Computed properties of InSb5Te9 (P31m)

This crystal was built from Sb2Te3 (P-3m1) by replacing 16.7% of the Sb by In in an ordered pattern.

How was it computed?
Structure relaxed by r2SCAN+D3(BJ) in the program VASP. Also run on that structure: the hybrid HSE06+D3(BJ) (VASP) and the hybrid HSE12s (VASP). Relaxed separately: rev-vdW-DF2 (VASP).

Computing times, on virtual CPUs of a shared Intel Xeon server
Method | k-points | One run
r2SCAN+D3(BJ) (VASP) | 5×5×3 | not given
r2SCAN+D3(BJ) (GPAW) | 5×5×3 | 13 min on 8 CPUs
rev-vdW-DF2 (VASP) | 5×5×3 | not given
mBEEF (VASP) | 5×5×3 | not given
HSE06+D3(BJ) (VASP) | 3×3×2 | not given
HSE12s (VASP) | 3×3×2 | not given
One run is the wall time to compute the 15-atom cell from scratch, at fixed geometry with those k-points, plus any analysis of its bands, orbitals and charges, which differs between methods.

Spin-orbit coupling is left out of the properties listed below, though the crystal holds Sb and Te. HSE12s is a refit of the screened hybrid HSE06, with more exact exchange of half the range.

Where are the atoms?
{"space_group": "P31m (No. 157)", "abc_angstrom": [7.356, 7.356, 10.547], "angles": [90, 90, 120], "sites": [["In", "1a", 0, 0, 0.8132], ["Sb", "2b", 0.3333, 0.6667, 0.8105], ["Sb", "3c", 0, 0.332, 0.187], ["Te", "3c", 0, 0.673, 0.9982], ["Te", "1a", 0, 0, 0.3512], ["Te", "2b", 0.3333, 0.6667, 0.3484], ["Te", "3c", 0, 0.3316, 0.6541]]}

In has 6 Te at 2.96 to 3.10 Å; Sb has 6 Te at 2.96 to 3.20 Å.

What does the calculation predict?
Method | Band gap (eV) | Formation energy (eV/atom) | Volume per atom (Å³)
r2SCAN+D3(BJ) | 0.22 | −0.174 | 32.95
HSE06+D3(BJ) | 0.41 | n/a | n/a
rev-vdW-DF2 | 0.00 | −0.140 | 33.11
HSE12s | 0.39 | n/a | n/a

What is known of its stability?
Its r2SCAN+D3(BJ) energy of mixing from Sb2Te3 and In2Te3 in the P-3m1 structure is −6 meV/atom.